Crystal record: ZrTaF6 (Fm-3m)

This crystal was built from ZrVF6 (Fm-3m) by replacing V by Ta.

We optimised the atoms and lattice with plane-wave PBEsol in VASP, keeping the symmetry. For comparison we relaxed it with the machine-learned potential MACE-MPA-0.

Computing times, on virtual CPUs of a shared server
Method | k-points | One run
PBEsol (VASP) | 5×5×4 | 4.7 min on 2 CPUs
MACE-MPA-0 | n/a | under 1 s on 1 CPU
One run is the wall time to compute the 16-atom cell from scratch, at fixed geometry with those k-points, plus any analysis of its bands, orbitals and charges, which differs between methods.

A machine-learned potential finds that this structure, once disturbed, distorts and gains at least 6 meV per atom. The density of states is a broadened average over interpolated bands, and can be 20% or more from the value at the Fermi level itself.

The crystal is cubic (Fm-3m). Its 16-atom cell in POSCAR format:
ZrTaF6
1.0
0 4.1317 4.1317
0 4.1317 -4.1317
-8.2634 0 0
F Ta Zr
12 2 2
Direct
0.2467 0.7533 0.5
0.2467 0.2467 0.5
0.7533 0.2467 0.5
0 0 0.7468
0 0 0.2532
0.7533 0.7533 0.5
0.7467 0.2533 0
0.7467 0.7467 0
0.2533 0.7467 0
0.5 0.5 0.2468
0.5 0.5 0.7532
0.2533 0.2533 0
0 0 0.5
0.5 0.5 0
0 0 0
0.5 0.5 0.5

Property | Method and value
Formation energy (eV/atom) | PBEsol gives −2.857
Volume per atom (Å³) | PBEsol gives 17.63, MACE-MPA-0 gives 19.00
Density of states within 0.4 eV of E_F (states/eV per atom) | PBEsol gives 0.73

It has no band gap in PBEsol, and the states at the Fermi level are mainly Ta d and Zr d.

At 0 K, MACE-MPA-0 finds it unstable, with imaginary vibration at the zone centre (down to 89i cm⁻¹).